Relaxed structures: Ta5NbMo6

Biaxial strain was applied to Ta5NbMo6 in the (100) plane. Positive strain is tensile. Indices refer to the conventional cell of the ordered crystal (Immm). On the cubic axes of the simpler crystal in which Nb and Ta aren't told apart, (100) is of the type {110}. The atoms and the rest of the lattice relaxed, so that the only stress is the imposed one.

Ta5NbMo6 (Immm), relaxed in r2SCAN (VASP):
{"group": "Immm", "cell": {"a": 4.559, "b": 6.441, "c": 13.638}, "sites": [["Mo", "4h", 0, 0.2495, 0.5], ["Mo", "8l", 0, 0.2503, 0.1664], ["Nb", "2d", 0, 0.5, 0], ["Ta", "2a", 0, 0, 0], ["Ta", "4i", 0, 0, 0.3326], ["Ta", "4j", 0, 0.5, 0.3335]]}

Ta5NbMo6 (Immm), relaxed in PBEsol (VASP):
{"group": "Immm", "cell": {"a": 4.523, "b": 6.395, "c": 13.547}, "sites": [["Mo", "4h", 0, 0.2495, 0.5], ["Mo", "8l", 0, 0.2503, 0.1665], ["Nb", "2d", 0, 0.5, 0], ["Ta", "2a", 0, 0, 0], ["Ta", "4i", 0, 0, 0.3327], ["Ta", "4j", 0, 0.5, 0.3335]]}

Ta5NbMo6 (Immm), -1.5% biaxial strain in the (100) plane, relaxed in r2SCAN (VASP):
{"group": "Immm", "cell": {"a": 4.637, "b": 6.344, "c": 13.433}, "sites": [["Mo", "4h", 0, 0.2496, 0.5], ["Mo", "8l", 0, 0.2504, 0.1664], ["Nb", "2d", 0, 0.5, 0], ["Ta", "2a", 0, 0, 0], ["Ta", "4i", 0, 0, 0.3326], ["Ta", "4j", 0, 0.5, 0.3335]]}

Ta5NbMo6 (Immm), -1.5% biaxial strain in the (100) plane, relaxed in PBEsol (VASP):
{"group": "Immm", "cell": {"a": 4.597, "b": 6.299, "c": 13.344}, "sites": [["Mo", "4h", 0, 0.2496, 0.5], ["Mo", "8l", 0, 0.2504, 0.1664], ["Nb", "2d", 0, 0.5, 0], ["Ta", "2a", 0, 0, 0], ["Ta", "4i", 0, 0, 0.3327], ["Ta", "4j", 0, 0.5, 0.3335]]}

Ta5NbMo6 (Immm), -3% biaxial strain in the (100) plane, relaxed in r2SCAN (VASP):
{"group": "Immm", "cell": {"a": 4.714, "b": 6.248, "c": 13.229}, "sites": [["Mo", "4h", 0, 0.2496, 0.5], ["Mo", "8l", 0, 0.2504, 0.1663], ["Nb", "2d", 0, 0.5, 0], ["Ta", "2a", 0, 0, 0], ["Ta", "4i", 0, 0, 0.3326], ["Ta", "4j", 0, 0.5, 0.3335]]}

Ta5NbMo6 (Immm), -3% biaxial strain in the (100) plane, relaxed in PBEsol (VASP):
{"group": "Immm", "cell": {"a": 4.671, "b": 6.203, "c": 13.141}, "sites": [["Mo", "4h", 0, 0.2496, 0.5], ["Mo", "8l", 0, 0.2504, 0.1663], ["Nb", "2d", 0, 0.5, 0], ["Ta", "2a", 0, 0, 0], ["Ta", "4i", 0, 0, 0.3327], ["Ta", "4j", 0, 0.5, 0.3335]]}

Ta5NbMo6 (Immm), -4.5% biaxial strain in the (100) plane, relaxed in r2SCAN (VASP):
{"group": "Immm", "cell": {"a": 4.785, "b": 6.151, "c": 13.024}, "sites": [["Mo", "4h", 0, 0.2497, 0.5], ["Mo", "8l", 0, 0.2505, 0.1662], ["Nb", "2d", 0, 0.5, 0], ["Ta", "2a", 0, 0, 0], ["Ta", "4i", 0, 0, 0.3326], ["Ta", "4j", 0, 0.5, 0.3335]]}

Ta5NbMo6 (Immm), -4.5% biaxial strain in the (100) plane, relaxed in PBEsol (VASP):
{"group": "Immm", "cell": {"a": 4.744, "b": 6.107, "c": 12.937}, "sites": [["Mo", "4h", 0, 0.2497, 0.5], ["Mo", "8l", 0, 0.2505, 0.1662], ["Nb", "2d", 0, 0.5, 0], ["Ta", "2a", 0, 0, 0], ["Ta", "4i", 0, 0, 0.3327], ["Ta", "4j", 0, 0.5, 0.3335]]}

Ta5NbMo6 (Immm), -4.5% biaxial strain in the (100) plane, other dimensions held, relaxed in r2SCAN (VASP):
{"group": "Immm", "cell": {"a": 4.559, "b": 6.151, "c": 13.024}, "sites": [["Mo", "4h", 0, 0.2494, 0.5], ["Mo", "8l", 0, 0.2505, 0.1663], ["Nb", "2d", 0, 0.5, 0], ["Ta", "2a", 0, 0, 0], ["Ta", "4i", 0, 0, 0.3326], ["Ta", "4j", 0, 0.5, 0.3335]]}

Ta5NbMo6 (Immm), -4.5% biaxial strain in the (100) plane, other dimensions held, relaxed in PBEsol (VASP):
{"group": "Immm", "cell": {"a": 4.523, "b": 6.107, "c": 12.937}, "sites": [["Mo", "4h", 0, 0.2494, 0.5], ["Mo", "8l", 0, 0.2505, 0.1663], ["Nb", "2d", 0, 0.5, 0], ["Ta", "2a", 0, 0, 0], ["Ta", "4i", 0, 0, 0.3327], ["Ta", "4j", 0, 0.5, 0.3335]]}
